Relaxed structures: Mo4InGeC2

In Mo4InGeC2, one C atom in 8 was replaced by N or Cl. All runs used one cell of 32 atoms, in which the atoms and the lattice relaxed.

Mo4InGeC2 (P-6m2), relaxed in HSE06:
{"group": "P-6m2", "cell": {"a": 3.109, "c": 13.115}, "sites": [["C", "2i", "2/3", "1/3", 0.2628], ["Ge", "1d", "1/3", "2/3", 0.5], ["In", "1a", 0, 0, 0], ["Mo", "2g", 0, 0, 0.3505], ["Mo", "2h", "1/3", "2/3", 0.1815]]}

N substituting for C in Mo4InGeC2 (P-6m2), 1 in 8, relaxed in r2SCAN:
{"group": "P3m1", "cell": {"a": 6.284, "c": 13.074}, "sites": [["C", "1a", 0, 0, 0.7375], ["C", "3d", 0.0001, 0.5001, 0.7375], ["C", "3d", 0.0002, 0.5001, 0.262], ["Ge", "1b", "1/3", "2/3", 0.4991], ["Ge", "3d", 0.3323, 0.1662, 0.4998], ["In", "1c", "2/3", "1/3", 0.0016], ["In", "3d", 0.1663, 0.3326, 0.0001], ["Mo", "1b", "1/3", "2/3", 0.18], ["Mo", "1b", "1/3", "2/3", 0.819], ["Mo", "1c", "2/3", "1/3", 0.3514], ["Mo", "1c", "2/3", "1/3", 0.6487], ["Mo", "3d", 0.1666, 0.3332, 0.6487], ["Mo", "3d", 0.1683, 0.3366, 0.3501], ["Mo", "3d", 0.3304, 0.1652, 0.183], ["Mo", "3d", 0.3333, 0.1667, 0.819], ["N", "1a", 0, 0, 0.2623]]}

N substituting for C in Mo4InGeC2 (P-6m2), 1 in 8, relaxed in PBEsol:
{"group": "P3m1", "cell": {"a": 6.212, "c": 13.102}, "sites": [["C", "1a", 0, 0, 0.738], ["C", "3d", 0.0002, 0.5001, 0.738], ["C", "3d", 0.0003, 0.5001, 0.2617], ["Ge", "1b", "1/3", "2/3", 0.4992], ["Ge", "3d", 0.3329, 0.1665, 0.4998], ["In", "1c", "2/3", "1/3", 0.0013], ["In", "3d", 0.1665, 0.333, 0.0001], ["Mo", "1b", "1/3", "2/3", 0.1788], ["Mo", "1b", "1/3", "2/3", 0.8206], ["Mo", "1c", "2/3", "1/3", 0.3498], ["Mo", "1c", "2/3", "1/3", 0.6503], ["Mo", "3d", 0.1666, 0.3332, 0.65], ["Mo", "3d", 0.1672, 0.3345, 0.3488], ["Mo", "3d", 0.3305, 0.1652, 0.181], ["Mo", "3d", 0.3332, 0.1666, 0.8206], ["N", "1a", 0, 0, 0.2619]]}

N substituting for C in Mo4InGeC2 (P-6m2), 1 in 8, relaxed in HSE06:
{"group": "P3m1", "cell": {"a": 6.229, "c": 13.073}, "sites": [["C", "1a", 0, 0, 0.7374], ["C", "3d", 0, 0.5, 0.7375], ["C", "3d", 0.0004, 0.5002, 0.2621], ["Ge", "1b", "1/3", "2/3", 0.4989], ["Ge", "3d", 0.332, 0.166, 0.4999], ["In", "1c", "2/3", "1/3", 0.0016], ["In", "3d", 0.1663, 0.3326, 0.0001], ["Mo", "1b", "1/3", "2/3", 0.1803], ["Mo", "1b", "1/3", "2/3", 0.8187], ["Mo", "1c", "2/3", "1/3", 0.3509], ["Mo", "1c", "2/3", "1/3", 0.6492], ["Mo", "3d", 0.1668, 0.3336, 0.6492], ["Mo", "3d", 0.1679, 0.3358, 0.3493], ["Mo", "3d", 0.3303, 0.1652, 0.1835], ["Mo", "3d", 0.3333, 0.1666, 0.8186], ["N", "1a", 0, 0, 0.2622]]}

Cl substituting for C in Mo4InGeC2 (P-6m2), 1 in 8, relaxed in r2SCAN:
{"group": "P3m1", "cell": {"a": 6.359, "c": 13.227}, "sites": [["C", "1a", 0, 0, 0.7415], ["C", "3d", 0.0012, 0.5006, 0.7359], ["C", "3d", 0.0054, 0.5027, 0.264], ["Cl", "1a", 0, 0, 0.2607], ["Ge", "1b", "1/3", "2/3", 0.5181], ["Ge", "3d", 0.3306, 0.1653, 0.5017], ["In", "1c", "2/3", "1/3", 0.9814], ["In", "3d", 0.168, 0.3361, 0.9971], ["Mo", "1b", "1/3", "2/3", 0.183], ["Mo", "1b", "1/3", "2/3", 0.8147], ["Mo", "1c", "2/3", "1/3", 0.356], ["Mo", "1c", "2/3", "1/3", 0.6492], ["Mo", "3d", 0.1623, 0.3247, 0.6501], ["Mo", "3d", 0.1948, 0.3896, 0.3694], ["Mo", "3d", 0.3352, 0.1676, 0.815], ["Mo", "3d", 0.3994, 0.1997, 0.1653]]}

Cl substituting for C in Mo4InGeC2 (P-6m2), 1 in 8, relaxed in PBEsol:
{"group": "P3m1", "cell": {"a": 6.267, "c": 13.253}, "sites": [["C", "1a", 0, 0, 0.7404], ["C", "3d", 0.0011, 0.5005, 0.7369], ["C", "3d", 0.0028, 0.5014, 0.2632], ["Cl", "1a", 0, 0, 0.2602], ["Ge", "1b", "1/3", "2/3", 0.5154], ["Ge", "3d", 0.3326, 0.1663, 0.5021], ["In", "1c", "2/3", "1/3", 0.9847], ["In", "3d", 0.168, 0.3359, 0.997], ["Mo", "1b", "1/3", "2/3", 0.1816], ["Mo", "1b", "1/3", "2/3", 0.8173], ["Mo", "1c", "2/3", "1/3", 0.353], ["Mo", "1c", "2/3", "1/3", 0.6513], ["Mo", "3d", 0.1634, 0.3267, 0.6513], ["Mo", "3d", 0.1918, 0.3835, 0.3658], ["Mo", "3d", 0.334, 0.167, 0.8175], ["Mo", "3d", 0.3899, 0.195, 0.165]]}

Cl substituting for C in Mo4InGeC2 (P-6m2), 1 in 8, relaxed in HSE06:
{"group": "P3m1", "cell": {"a": 6.309, "c": 13.211}, "sites": [["C", "1a", 0, 0, 0.7422], ["C", "3d", 0.0012, 0.5006, 0.7353], ["C", "3d", 0.0059, 0.5029, 0.2643], ["Cl", "1a", 0, 0, 0.2613], ["Ge", "1b", "1/3", "2/3", 0.518], ["Ge", "3d", 0.3302, 0.1651, 0.5016], ["In", "1c", "2/3", "1/3", 0.981], ["In", "3d", 0.1682, 0.3363, 0.9972], ["Mo", "1b", "1/3", "2/3", 0.1836], ["Mo", "1b", "1/3", "2/3", 0.8137], ["Mo", "1c", "2/3", "1/3", 0.3556], ["Mo", "1c", "2/3", "1/3", 0.6487], ["Mo", "3d", 0.1622, 0.3244, 0.6502], ["Mo", "3d", 0.1948, 0.3896, 0.3696], ["Mo", "3d", 0.3362, 0.1681, 0.8144], ["Mo", "3d", 0.4006, 0.2003, 0.1661]]}
